Relaxed structures: BaSrTe2

In BaSrTe2, every Sr atom was replaced by Mg or Ca. Each began in the structure of BaSrTe2, and the atoms and the lattice relaxed within its symmetry.

BaSrTe2 (R3m), relaxed in PBEsol+D3(BJ) (SIESTA):
{"group": "R3m", "cell": {"a": 4.604, "c": 24.218}, "sites": [["Ba", "3a", 0, 0, 0], ["Sr", "3a", 0, 0, 0.1693], ["Te", "3a", 0, 0, 0.5798], ["Te", "3a", 0, 0, 0.7562]]}

BaMgTe2 (R3m), relaxed in PBEsol+D3(BJ) (SIESTA):
{"group": "R3m", "cell": {"a": 4.382, "c": 22.759}, "sites": [["Ba", "3a", 0, 0, 0.0005], ["Mg", "3a", 0, 0, 0.1696], ["Te", "3a", 0, 0, 0.5697], ["Te", "3a", 0, 0, 0.7656]]}

BaCaTe2 (R3m), relaxed in PBEsol+D3(BJ) (SIESTA):
{"group": "R3m", "cell": {"a": 4.504, "c": 23.538}, "sites": [["Ba", "3a", 0, 0, 0], ["Ca", "3a", 0, 0, 0.8307], ["Te", "3a", 0, 0, 0.2395], ["Te", "3a", 0, 0, 0.4245]]}

BaCaTe2 (R3m), held on the lattice of BaSrTe2, relaxed in PBEsol+D3(BJ) (SIESTA):
{"group": "R3m", "cell": {"a": 4.604, "c": 24.218}, "sites": [["Ba", "3a", 0, 0, 0.0001], ["Ca", "3a", 0, 0, 0.1693], ["Te", "3a", 0, 0, 0.5759], ["Te", "3a", 0, 0, 0.76]]}
